Hexagonal Co2AgTi from first principles

This crystal was derived from Co2AgAl (P-6m2; itself made from Al by substitution) by replacing Al by Ti.

We optimised the atoms and lattice with plane-wave PBE in VASP, keeping the symmetry. We then ran SCAN (VASP) on the result. For comparison we relaxed it with the machine-learned potential SevenNet-0.

Computing times, on virtual CPUs of a shared server
Method | k-points | One run
PBE (VASP) | 17×17×5 | 3.3 min on 1 CPU
SCAN (VASP) | 17×17×5 | 10 min on 4 CPUs
SevenNet-0 | n/a | under 1 s on 1 CPU
One run is the wall time to compute the 4-atom cell from scratch, at fixed geometry with those k-points, plus any analysis of its bands, orbitals and charges, which differs between methods.

A machine-learned potential finds that this structure, once disturbed, distorts and gains at least 164 meV per atom. The plasma energy is the unscreened one, from the bands' slopes on the Fermi surface, which was sampled on a fine grid of its own, and not on the k-mesh. It is not the plasmon's energy, which is shifted by transitions between bands. Among metals that have been measured, Drude fits to optical data mostly come within 10% of such values for simple and noble metals. They are up to about 40% lower for transition metals and their compounds, and lower still for strongly correlated ones. The mean over directions is a root mean square. Bulk Co2AgTi was computed with parallel spins. At its relaxed geometry under PBE, the lower of two antiparallel starts ends within 15 meV per magnetic atom, so the true order is left open.

{"space_group": "P-6m2 (No. 187)", "abc_angstrom": [2.792, 2.792, 8.303], "angles": [90, 90, 120], "sites": [["Ti", "1d", 0.3333, 0.6667, 0.5], ["Co", "2i", 0.6667, 0.3333, 0.2758], ["Ag", "1a", 0, 0, 0]]}

Property | Method and value
Formation energy (eV/atom) | PBE gives 0.169, SevenNet-0 gives 0.098
Spin moment per atom (μB) | PBE gives 0.27, SCAN gives 0.68
Volume per atom (Å³) | PBE gives 14.01, SevenNet-0 gives 14.00
Drude plasma energy (mean over directions), in eV | PBE gives 4.30

It has no band gap in PBE, and the states at the Fermi level are mainly Co d.

At 0 K, SevenNet-0 finds no imaginary vibration in a supercell of 64 atoms. In PBE it is unstable against its elements.